Monoclinic Sc4In3N7 from first principles

The starting structure is that of ScN (Fm-3m), with 3/7 of the Sc replaced by In in one ordered arrangement.

The DFT code relaxed the cell in PBE, with the DFT code's soft PAW datasets, plane waves to 420 eV, Gaussian smearing of 0.02 eV. That geometry also served for the hybrid HSE06. A copy was also relaxed with the machine-learned potential SevenNet-l3i5 and r2SCAN.

Computing times, on virtual CPUs of a shared Intel Xeon (Granite Rapids) server
Method | k-points | One run
PBE | 6×6×4 | 1.8 min on 1 CPU
r2SCAN | 6×6×4 | 90 s on 1 CPU
HSE06 | 3×3×2 | 1.9 min on 1 CPU
SevenNet-l3i5 | n/a | under 1 s on 1 CPU
One run is the wall time to compute the 14-atom cell from scratch, at fixed geometry with those k-points, plus any analysis of its bands, orbitals and charges, which differs between methods.

The HSE06 k-mesh misses a band edge, which was reached by a step of 0.18 eV along the PBE bands.

data_Sc4In3N7
_symmetry_space_group_name_H-M 'C2/m'
_symmetry_Int_Tables_number 12
_cell_length_a 10.296
_cell_length_b 4.598
_cell_length_c 7.271
_cell_angle_alpha 90
_cell_angle_beta 98.48
_cell_angle_gamma 90
loop_
_atom_site_label
_atom_site_fract_x
_atom_site_fract_y
_atom_site_fract_z
N1 0.2826 0 0.3514
N2 0.859 0 0.0602
N3 0.5661 0 0.2024
N4 0 0 0.5
Sc1 0.071 0 0.2122
Sc2 0.3579 0 0.0695
In1 0 0.5 0.5
In2 0.216 0 0.6486

Sc has 6 N at 2.21 to 2.32 Å; In has 6 N at 2.30 to 2.36 Å.

Property | PBE | HSE06 | SevenNet-l3i5 | r2SCAN
Band gap (eV) | 1.43 | 2.57 | n/a | 1.77
Formation energy (eV/atom) | −0.901 | n/a | −0.980 | −1.191
Volume per atom (Å³) | 12.16 | n/a | 12.22 | 11.92
Mean static permittivity | 50.3 | n/a | n/a | 40.9
Bulk modulus (GPa) | 180 | n/a | 187 | n/a
Harmonic-mean electron mass (m_e) | 0.908 | n/a | n/a | 0.847

In PBE the gap is indirect; the valence edge is mainly N p; the conduction edge is mainly Sc d.

At 0 K, PBE finds no imaginary vibration at the zone centre.